Relaxed structures: SiGe

In SiGe, one Ge atom in 16 (site 4 of 4) was replaced by C or Bi. All runs used one cell of 32 atoms, in which the atoms and the lattice relaxed.

Bi substituting for Ge (site 4 of 4) in SiGe (P1), 1 in 16, relaxed in PBEsol (GPAW):
32
Lattice="5.3767 -1.9681 6.7417 6.5894 5.9334 -0.0057 -7.7638 1.9452 6.7331" pbc="T T T"
Ge 4.857 3.956 0.754
Si 0.533 1.798 1.129
Ge 1.164 -0.024 2.545
Bi 1.184 3.946 2.545
Ge 3.869 3.949 3.004
Si 4.239 1.936 4.259
Si 4.256 5.954 4.264
Si -0.019 0.023 4.639
Si 6.55 1.961 4.638
Si -0.15 3.939 4.847
Ge 7.189 3.958 5.83
Ge 0.626 1.946 5.941
Ge 0.621 5.952 5.912
Si 3.022 1.987 6.277
Si -3.573 3.912 6.291
Si 9.57 3.957 6.264
Si 3.015 5.929 6.264
Ge 3.552 -0.007 7.53
Ge -2.948 1.95 7.543
Ge 3.575 3.966 7.536
Si 5.936 4.127 7.863
Si -0.587 1.966 8.015
Si -0.562 5.9 7.998
Ge -0.033 0.015 9.291
Ge -0.025 3.933 9.273
Ge 2.405 -0.012 9.718
Ge -4.161 1.946 9.696
Ge 2.41 3.942 9.719
Si 2.964 1.964 10.995
Si 3.011 5.916 10.973
Si -1.257 -0.03 11.364
Ge -0.574 1.928 12.59
